Rb3K2LiBi2 (R-3m)

Rb3K2LiBi2 was derived from Rb3K2AgSb2 (R-3m) by replacing Ag by Li, then replacing Sb by Bi.

The geometry is from HSE06 (our DFT code, 420 eV cutoff) under symmetry constraints. Single-point runs followed with TASK (VASP). Values from r2SCAN (our DFT code) and the machine-learned potential PET-OMat-S+D3(BJ) follow a separate relaxation.

Computing times, on virtual CPUs of a shared AMD EPYC server
Method | k-points | One run
HSE06 (our DFT code) | 5×5×5 | 37 s on 6 CPUs
r2SCAN (our DFT code) | 5×5×5 | 53 s on 1 CPU
TASK (VASP) | 5×5×5 | not given
DD-RSH-CAM (VASP) | 3×3×3 | not given
PET-OMat-S+D3(BJ) | n/a | under 1 s on 1 CPU
One run is the wall time to compute the 8-atom cell from scratch, at fixed geometry with those k-points, plus any analysis of its bands, orbitals and charges, which differs between methods. One run of DD-RSH-CAM (VASP) leaves out the run for its permittivity.

Spin-orbit coupling is left out of the properties listed below, though the crystal holds Bi. TASK is a meta-GGA for band gaps, whose exchange depends strongly on the kinetic energy density, with LDA correlation.

The crystal is trigonal, R-3m (No. 166, hexagonal axes), with a = 6.242 Å, c = 30.028 Å. Its sites are K 6c (0, 0, 0.2841); Rb 3a (0, 0, 0), 6c (0, 0, 0.1308); Li 3b (0, 0, 1/2); Bi 6c (0, 0, 0.4100).

Band gap (eV): HSE06 gives 0.59, r2SCAN gives 0.62, TASK gives 2.03
Formation energy (eV/atom): HSE06 gives −0.442, r2SCAN gives −0.523, PET-OMat-S+D3(BJ) gives −0.383
Volume per atom (Å³): HSE06 gives 42.22, r2SCAN gives 41.85, PET-OMat-S+D3(BJ) gives 40.20
Bulk modulus (GPa): HSE06 gives 12, r2SCAN gives 12, PET-OMat-S+D3(BJ) gives 13
Harmonic-mean electron mass (m_e): HSE06 gives 0.109, r2SCAN gives 0.126, TASK gives 0.236
Harmonic-mean hole mass (m_e): HSE06 gives 0.96
Shear modulus (GPa): HSE06 gives 5, r2SCAN gives 5, PET-OMat-S+D3(BJ) gives 6

In HSE06 the gap is indirect. mBJ in the program VASP has no result, as it failed a test of convergence.

At 0 K, PBEsol in our DFT code finds no imaginary vibration at the zone centre.